Relaxed structures: Hf2CoCu3Al2

In Hf2CoCu3Al2, every Co atom was replaced by Fe or Rh. Each began in the structure of Hf2CoCu3Al2, and the atoms and the lattice relaxed within its symmetry.

Hf2FeCu3Al2 (P3m1), relaxed in PBEsol:
{"group": "P3m1", "cell": {"a": 4.127, "c": 7.935}, "sites": [["Al", "1c", "2/3", "1/3", 0.2601], ["Al", "1c", "2/3", "1/3", 0.7458], ["Cu", "1a", 0, 0, 0.6566], ["Cu", "1b", "1/3", "2/3", 0.1541], ["Cu", "1b", "1/3", "2/3", 0.8329], ["Fe", "1a", 0, 0, 0.3258], ["Hf", "1a", 0, 0, 0.0003], ["Hf", "1b", "1/3", "2/3", 0.4855]]}

Hf2FeCu3Al2 (P3m1), relaxed in r2SCAN+rVV10:
{"group": "P3m1", "cell": {"a": 4.126, "c": 7.97}, "sites": [["Al", "1c", "2/3", "1/3", 0.2594], ["Al", "1c", "2/3", "1/3", 0.7456], ["Cu", "1a", 0, 0, 0.6569], ["Cu", "1b", "1/3", "2/3", 0.1545], ["Cu", "1b", "1/3", "2/3", 0.8323], ["Fe", "1a", 0, 0, 0.3271], ["Hf", "1a", 0, 0, 0.9999], ["Hf", "1b", "1/3", "2/3", 0.4853]]}

Hf2RhCu3Al2 (P3m1), relaxed in PBEsol:
{"group": "P3m1", "cell": {"a": 4.176, "c": 8.041}, "sites": [["Al", "1c", "2/3", "1/3", 0.2458], ["Al", "1c", "2/3", "1/3", 0.756], ["Cu", "1a", 0, 0, 0.6614], ["Cu", "1b", "1/3", "2/3", 0.1517], ["Cu", "1b", "1/3", "2/3", 0.8329], ["Hf", "1a", 0, 0, 0.9929], ["Hf", "1b", "1/3", "2/3", 0.4914], ["Rh", "1a", 0, 0, 0.3289]]}

Hf2RhCu3Al2 (P3m1), relaxed in r2SCAN+rVV10:
{"group": "P3m1", "cell": {"a": 4.174, "c": 8.086}, "sites": [["Al", "1c", "2/3", "1/3", 0.2446], ["Al", "1c", "2/3", "1/3", 0.7571], ["Cu", "1a", 0, 0, 0.6619], ["Cu", "1b", "1/3", "2/3", 0.1519], ["Cu", "1b", "1/3", "2/3", 0.8321], ["Hf", "1a", 0, 0, 0.9929], ["Hf", "1b", "1/3", "2/3", 0.4914], ["Rh", "1a", 0, 0, 0.3291]]}
